Relaxed structures: Pb2HfTiO6

A uniaxial stress strained Pb2HfTiO6 along [110]. Positive strain is tensile. The atoms and the rest of the lattice relaxed, so that the only stress is the imposed one.

Pb2HfTiO6 (Fm-3m), -2.4% uniaxial strain along [110], relaxed in r2SCAN (VASP):
{"group": "Immm", "cell": {"a": 5.557, "b": 5.756, "c": 8.096}, "sites": [["Hf", "2c", 0, 0, 0.5], ["O", "4i", 0, 0, 0.2444], ["O", "8n", 0.2475, 0.2397, 0], ["Pb", "4j", 0, 0.5, 0.2604], ["Ti", "2a", 0, 0, 0]]}

Pb2HfTiO6 (Fm-3m), -2.4% uniaxial strain along [110], relaxed in PBEsol (GPAW):
{"group": "Immm", "cell": {"a": 5.549, "b": 5.765, "c": 8.08}, "sites": [["Hf", "2c", 0, 0, 0.5], ["O", "4i", 0, 0, 0.2435], ["O", "8n", 0.2484, 0.2372, 0], ["Pb", "4j", 0, 0.5, 0.2654], ["Ti", "2a", 0, 0, 0]]}

Pb2HfTiO6 (Fm-3m), -1.2% uniaxial strain along [110], relaxed in r2SCAN (VASP):
{"group": "Immm", "cell": {"a": 5.626, "b": 5.726, "c": 8.073}, "sites": [["Hf", "2c", 0, 0, 0.5], ["O", "4i", 0, 0, 0.2441], ["O", "8n", 0.2463, 0.2412, 0], ["Pb", "4j", 0, 0.5, 0.2568], ["Ti", "2a", 0, 0, 0]]}

Pb2HfTiO6 (Fm-3m), -1.2% uniaxial strain along [110], relaxed in PBEsol (GPAW):
{"group": "Immm", "cell": {"a": 5.618, "b": 5.731, "c": 8.06}, "sites": [["Hf", "2c", 0, 0, 0.5], ["O", "4i", 0, 0, 0.2432], ["O", "8n", 0.2473, 0.2387, 0], ["Pb", "4j", 0, 0.5, 0.262], ["Ti", "2a", 0, 0, 0]]}

Pb2HfTiO6 (Fm-3m), +1.2% uniaxial strain along [110], relaxed in r2SCAN (VASP):
{"group": "Immm", "cell": {"a": 5.664, "b": 5.762, "c": 8.037}, "sites": [["Hf", "2c", 0, 0, 0.5], ["O", "4i", 0, 0, 0.2437], ["O", "8n", 0.247, 0.241, 0], ["Pb", "4j", 0, 0.5, 0.258], ["Ti", "2a", 0, 0, 0]]}

Pb2HfTiO6 (Fm-3m), +1.2% uniaxial strain along [110], relaxed in PBEsol (GPAW):
{"group": "Immm", "cell": {"a": 5.65, "b": 5.754, "c": 8.035}, "sites": [["Hf", "2c", 0, 0, 0.5], ["O", "4i", 0, 0, 0.2429], ["O", "8n", 0.2481, 0.2382, 0], ["Pb", "4j", 0, 0.5, 0.2636], ["Ti", "2a", 0, 0, 0]]}

Pb2HfTiO6 (Fm-3m), +2.4% uniaxial strain along [110], relaxed in r2SCAN (VASP):
{"group": "Immm", "cell": {"a": 5.64, "b": 5.831, "c": 8.022}, "sites": [["Hf", "2c", 0, 0, 0.5], ["O", "4i", 0, 0, 0.2436], ["O", "8n", 0.2493, 0.2389, 0], ["Pb", "4j", 0, 0.5, 0.2635], ["Ti", "2a", 0, 0, 0]]}

Pb2HfTiO6 (Fm-3m), +2.4% uniaxial strain along [110], relaxed in PBEsol (GPAW):
{"group": "Immm", "cell": {"a": 5.624, "b": 5.822, "c": 8.023}, "sites": [["Hf", "2c", 0, 0, 0.5], ["O", "4i", 0, 0, 0.2428], ["O", "8n", 0.2499, 0.2636, 0.5], ["Pb", "4j", 0, 0.5, 0.2685], ["Ti", "2a", 0, 0, 0]]}

Pb2HfTiO6 (Fm-3m), +2.4% uniaxial strain along [110], other dimensions held, relaxed in r2SCAN (VASP):
{"group": "Immm", "cell": {"a": 5.694, "b": 5.831, "c": 8.052}, "sites": [["Hf", "2c", 0, 0, 0.5], ["O", "4i", 0, 0, 0.2437], ["O", "8n", 0.2499, 0.2616, 0.5], ["Pb", "4j", 0, 0.5, 0.2656], ["Ti", "2a", 0, 0, 0]]}

Pb2HfTiO6 (Fm-3m), +2.4% uniaxial strain along [110], other dimensions held, relaxed in PBEsol (GPAW):
{"group": "Immm", "cell": {"a": 5.686, "b": 5.822, "c": 8.041}, "sites": [["Hf", "2c", 0, 0, 0.5], ["O", "4i", 0, 0, 0.2427], ["O", "8n", 0.2492, 0.2639, 0.5], ["Pb", "4j", 0, 0.5, 0.2701], ["Ti", "2a", 0, 0, 0]]}
